Relaxed structures: Ti4Co7Ge6

In Ti4Co7Ge6, one Ge atom in 12 was replaced by Al, Si or Ga. All runs used one cell of 34 atoms, in which the atoms and the lattice relaxed.

Ti4Co7Ge6 (Im-3m), relaxed in r2SCAN:
{"group": "Im-3m", "cell": {"a": 7.591}, "sites": [["Co", "2a", 0, 0, 0], ["Co", "12d", 0, 0.25, 0.5], ["Ge", "12e", 0, 0, 0.3137], ["Ti", "8c", 0.25, 0.25, 0.25]]}

Ti4Co7Ge6 (Im-3m), relaxed in HSE06:
{"group": "Im-3m", "cell": {"a": 7.555}, "sites": [["Co", "2a", 0, 0, 0], ["Co", "12d", 0, 0.25, 0.5], ["Ge", "12e", 0, 0, 0.3139], ["Ti", "8c", 0.25, 0.25, 0.25]]}

Ti4Co7Ge6 (Im-3m), relaxed in HISS:
{"group": "Im-3m", "cell": {"a": 7.507}, "sites": [["Co", "2a", 0, 0, 0], ["Co", "12d", 0, 0.25, 0.5], ["Ge", "12e", 0, 0, 0.3147], ["Ti", "8c", 0.25, 0.25, 0.25]]}

Al substituting for Ge in Ti4Co7Ge6 (Im-3m), 1 in 12, relaxed in r2SCAN:
{"group": "P4mm", "cell": {"a": 7.594, "c": 7.583}, "sites": [["Al", "1a", 0, 0, 0.6976], ["Co", "1a", 0, 0, 0.0194], ["Co", "1b", 0.5, 0.5, 0.5072], ["Co", "2c", 0, 0.5, 0.2468], ["Co", "2c", 0, 0.5, 0.7489], ["Co", "4e", 0, 0.2513, 0.5052], ["Co", "4f", 0.2493, 0.5, 0.0019], ["Ge", "1a", 0, 0, 0.3285], ["Ge", "1b", 0.5, 0.5, 0.1905], ["Ge", "1b", 0.5, 0.5, 0.8193], ["Ge", "4e", 0, 0.3114, 0.9943], ["Ge", "4f", 0.1862, 0.5, 0.495], ["Ti", "4d", 0.2447, 0.2447, 0.2462], ["Ti", "4d", 0.2557, 0.2557, 0.744]]}

Al substituting for Ge in Ti4Co7Ge6 (Im-3m), 1 in 12, relaxed in PBEsol:
{"group": "P4mm", "cell": {"a": 7.564, "c": 7.553}, "sites": [["Al", "1a", 0, 0, 0.7002], ["Co", "1a", 0, 0, 0.0206], ["Co", "1b", 0.5, 0.5, 0.5083], ["Co", "2c", 0, 0.5, 0.2465], ["Co", "2c", 0, 0.5, 0.7486], ["Co", "4e", 0, 0.2513, 0.5057], ["Co", "4f", 0.2493, 0.5, 0.0024], ["Ge", "1a", 0, 0, 0.3284], ["Ge", "1b", 0.5, 0.5, 0.1924], ["Ge", "1b", 0.5, 0.5, 0.8194], ["Ge", "4e", 0, 0.3104, 0.9937], ["Ge", "4f", 0.1871, 0.5, 0.4943], ["Ti", "4d", 0.2443, 0.2443, 0.2457], ["Ti", "4d", 0.2565, 0.2565, 0.7433]]}

Al substituting for Ge in Ti4Co7Ge6 (Im-3m), 1 in 12, relaxed in HSE06:
{"group": "P4mm", "cell": {"a": 7.556, "c": 7.551}, "sites": [["Al", "1a", 0, 0, 0.6977], ["Co", "1a", 0, 0, 0.0196], ["Co", "1b", 0.5, 0.5, 0.508], ["Co", "2c", 0, 0.5, 0.2464], ["Co", "2c", 0, 0.5, 0.749], ["Co", "4e", 0, 0.2508, 0.5059], ["Co", "4f", 0.2495, 0.5, 0.002], ["Ge", "1a", 0, 0, 0.329], ["Ge", "1b", 0.5, 0.5, 0.1908], ["Ge", "1b", 0.5, 0.5, 0.82], ["Ge", "4e", 0, 0.3118, 0.9941], ["Ge", "4f", 0.1858, 0.5, 0.4946], ["Ti", "4d", 0.2445, 0.2445, 0.246], ["Ti", "4d", 0.256, 0.256, 0.7434]]}

Si substituting for Ge in Ti4Co7Ge6 (Im-3m), 1 in 12, relaxed in r2SCAN:
{"group": "P4mm", "cell": {"a": 7.582, "c": 7.57}, "sites": [["Co", "1a", 0, 0, 0.9825], ["Co", "1b", 0.5, 0.5, 0.4951], ["Co", "2c", 0, 0.5, 0.2512], ["Co", "2c", 0, 0.5, 0.7507], ["Co", "4e", 0, 0.2479, 0.5015], ["Co", "4f", 0.2498, 0.5, 0.9988], ["Ge", "1a", 0, 0, 0.3094], ["Ge", "1b", 0.5, 0.5, 0.1833], ["Ge", "1b", 0.5, 0.5, 0.8102], ["Ge", "4e", 0, 0.3133, 0.0019], ["Ge", "4f", 0.1864, 0.5, 0.5028], ["Si", "1a", 0, 0, 0.6752], ["Ti", "4d", 0.2448, 0.2448, 0.7525], ["Ti", "4d", 0.2528, 0.2528, 0.2527]]}

Si substituting for Ge in Ti4Co7Ge6 (Im-3m), 1 in 12, relaxed in PBEsol:
{"group": "P4mm", "cell": {"a": 7.553, "c": 7.538}, "sites": [["Co", "1a", 0, 0, 0.9832], ["Co", "1b", 0.5, 0.5, 0.4951], ["Co", "2c", 0, 0.5, 0.2513], ["Co", "2c", 0, 0.5, 0.7509], ["Co", "4e", 0, 0.248, 0.5012], ["Co", "4f", 0.2498, 0.5, 0.9988], ["Ge", "1a", 0, 0, 0.3077], ["Ge", "1b", 0.5, 0.5, 0.1842], ["Ge", "1b", 0.5, 0.5, 0.8091], ["Ge", "4e", 0, 0.3123, 0.0021], ["Ge", "4f", 0.1874, 0.5, 0.5028], ["Si", "1a", 0, 0, 0.6765], ["Ti", "4d", 0.245, 0.245, 0.7524], ["Ti", "4d", 0.2528, 0.2528, 0.2527]]}

Si substituting for Ge in Ti4Co7Ge6 (Im-3m), 1 in 12, relaxed in HSE06:
{"group": "P4mm", "cell": {"a": 7.542, "c": 7.541}, "sites": [["Co", "1a", 0, 0, 0.9816], ["Co", "1b", 0.5, 0.5, 0.4945], ["Co", "2c", 0, 0.5, 0.2508], ["Co", "2c", 0, 0.5, 0.751], ["Co", "4e", 0, 0.2472, 0.5019], ["Co", "4f", 0.2498, 0.5, 0.9985], ["Ge", "1a", 0, 0, 0.3092], ["Ge", "1b", 0.5, 0.5, 0.1825], ["Ge", "1b", 0.5, 0.5, 0.81], ["Ge", "4e", 0, 0.3135, 0.0021], ["Ge", "4f", 0.186, 0.5, 0.5029], ["Si", "1a", 0, 0, 0.675], ["Ti", "4d", 0.2446, 0.2446, 0.7525], ["Ti", "4d", 0.2531, 0.2531, 0.2529]]}

Ga substituting for Ge in Ti4Co7Ge6 (Im-3m), 1 in 12, relaxed in r2SCAN:
{"group": "P4mm", "cell": {"a": 7.587, "c": 7.596}, "sites": [["Co", "1a", 0, 0, 0.0162], ["Co", "1b", 0.5, 0.5, 0.504], ["Co", "2c", 0, 0.5, 0.2479], ["Co", "2c", 0, 0.5, 0.7493], ["Co", "4e", 0, 0.2513, 0.5024], ["Co", "4f", 0.2498, 0.5, 0.0008], ["Ga", "1a", 0, 0, 0.6961], ["Ge", "1a", 0, 0, 0.3238], ["Ge", "1b", 0.5, 0.5, 0.1886], ["Ge", "1b", 0.5, 0.5, 0.8163], ["Ge", "4e", 0, 0.3124, 0.9969], ["Ge", "4f", 0.1864, 0.5, 0.4969], ["Ti", "4d", 0.2465, 0.2465, 0.2473], ["Ti", "4d", 0.2522, 0.2522, 0.7459]]}

Ga substituting for Ge in Ti4Co7Ge6 (Im-3m), 1 in 12, relaxed in PBEsol:
{"group": "P4mm", "cell": {"a": 7.556, "c": 7.566}, "sites": [["Co", "1a", 0, 0, 0.0167], ["Co", "1b", 0.5, 0.5, 0.5046], ["Co", "2c", 0, 0.5, 0.2478], ["Co", "2c", 0, 0.5, 0.7492], ["Co", "4e", 0, 0.2512, 0.5028], ["Co", "4f", 0.2498, 0.5, 0.0011], ["Ga", "1a", 0, 0, 0.698], ["Ge", "1a", 0, 0, 0.3233], ["Ge", "1b", 0.5, 0.5, 0.1902], ["Ge", "1b", 0.5, 0.5, 0.8159], ["Ge", "4e", 0, 0.3114, 0.9965], ["Ge", "4f", 0.1874, 0.5, 0.4965], ["Ti", "4d", 0.2462, 0.2462, 0.247], ["Ti", "4d", 0.2527, 0.2527, 0.7455]]}

Ga substituting for Ge in Ti4Co7Ge6 (Im-3m), 1 in 12, relaxed in HSE06:
{"group": "P4mm", "cell": {"a": 7.551, "c": 7.564}, "sites": [["Co", "1a", 0, 0, 0.0183], ["Co", "1b", 0.5, 0.5, 0.5053], ["Co", "2c", 0, 0.5, 0.2475], ["Co", "2c", 0, 0.5, 0.7493], ["Co", "4e", 0, 0.2514, 0.503], ["Co", "4f", 0.2498, 0.5, 0.0011], ["Ga", "1a", 0, 0, 0.6973], ["Ge", "1a", 0, 0, 0.3255], ["Ge", "1b", 0.5, 0.5, 0.1891], ["Ge", "1b", 0.5, 0.5, 0.8175], ["Ge", "4e", 0, 0.3126, 0.9963], ["Ge", "4f", 0.1861, 0.5, 0.4962], ["Ti", "4d", 0.2459, 0.2459, 0.2467], ["Ti", "4d", 0.253, 0.253, 0.7451]]}

Ga substituting for Ge in Ti4Co7Ge6 (Im-3m), 1 in 12, relaxed in HISS:
{"group": "P4mm", "cell": {"a": 7.503, "c": 7.518}, "sites": [["Co", "1a", 0, 0, 0.018], ["Co", "1b", 0.5, 0.5, 0.5048], ["Co", "2c", 0, 0.5, 0.2474], ["Co", "2c", 0, 0.5, 0.7494], ["Co", "4e", 0, 0.2512, 0.5029], ["Co", "4f", 0.25, 0.5, 0.0009], ["Ga", "1a", 0, 0, 0.6964], ["Ge", "1a", 0, 0, 0.3261], ["Ge", "1b", 0.5, 0.5, 0.1881], ["Ge", "1b", 0.5, 0.5, 0.8179], ["Ge", "4e", 0, 0.3134, 0.9965], ["Ge", "4f", 0.1853, 0.5, 0.4963], ["Ti", "4d", 0.246, 0.246, 0.247], ["Ti", "4d", 0.2531, 0.2531, 0.7451]]}
